PuPt (Pm-3m)

This crystal was modelled from PuPt (Cmcm) by relaxing it anew from the CsCl type structure.

How was it computed?
Structure relaxed by PBEsol in our DFT code. Also run on that structure: the hybrid HSE06 (our DFT code).

Computing times, on virtual CPUs of a shared AMD EPYC server
Method | k-points | One run
PBEsol (our DFT code) | 10×10×10 | 14 s on 1 CPU
HLE17 (VASP) | 10×10×10 | not given
r2SCAN (VASP) | 10×10×10 | not given
HSE06 (our DFT code) | 8×8×8 | 34 s on 12 CPUs
One run is the wall time to compute the 2-atom cell from scratch, at fixed geometry with those k-points, plus any analysis of its bands, orbitals and charges, which differs between methods.

A machine-learned potential finds that this structure, once disturbed, distorts and gains at least 20 meV per atom. PBEsol: This metal's shear constants change too much with the k-mesh or smearing to give. In compounds of U, Np and Pu the orbital moment opposes the spin and is usually the larger, so a spin moment doesn't compare with a measured moment. Several 5f metals to which DFT gives moments, such as δ-Pu and UAl2, really have no magnetic order. Spin-orbit coupling is strong in a 5f shell, and a method leaves it out unless its name or settings say otherwise. Energies that count from Pu use its fcc form with parallel spins, and not the stable α phase. PBEsol: Without a Hubbard U, the 5f levels lie too near the Fermi level, and PBEsol's volumes for magnetic 5f compounds are typically 4 to 5% below the measured ones. HSE06: A partly filled 5f shell can settle in one of several states, which need not be the lowest, nor the same in every cell. HSE06 tends to make a metal's bands too wide and its moments too large, so a GGA is often nearer to measurement. Bulk PuPt (CsCl type) was computed with parallel spins. At its relaxed geometry under PBEsol, the lower of two antiparallel starts ends about 110 meV per magnetic atom higher, and no other order was tried.

Where are the atoms?
data_PuPt
_symmetry_space_group_name_H-M 'Pm-3m'
_symmetry_Int_Tables_number 221
_cell_length_a 3.453
_cell_length_b 3.453
_cell_length_c 3.453
_cell_angle_alpha 90
_cell_angle_beta 90
_cell_angle_gamma 90
loop_
_atom_site_label
_atom_site_fract_x
_atom_site_fract_y
_atom_site_fract_z
Pu1 0 0 0
Pt1 0.5 0.5 0.5

What does the calculation predict?
Property | Method and value
Formation energy (eV/atom) | PBEsol gives −0.817
Spin moment per atom (μB) | PBEsol gives 2.70, HSE06 gives 2.81
Volume per atom (Å³) | PBEsol gives 20.58
Bulk modulus (GPa) | PBEsol gives 125

It has no band gap in PBEsol, and the states at the Fermi level are mainly Pu f. It has none in HSE06 either.

What is known of its stability?
At 0 K, PBEsol finds no imaginary vibration at the zone centre, though the machine-learned potential MACE-MPA-0 finds a vibration that is very soft or unstable. In PBEsol another structure, of space group Cmcm, lies 49 meV/atom lower.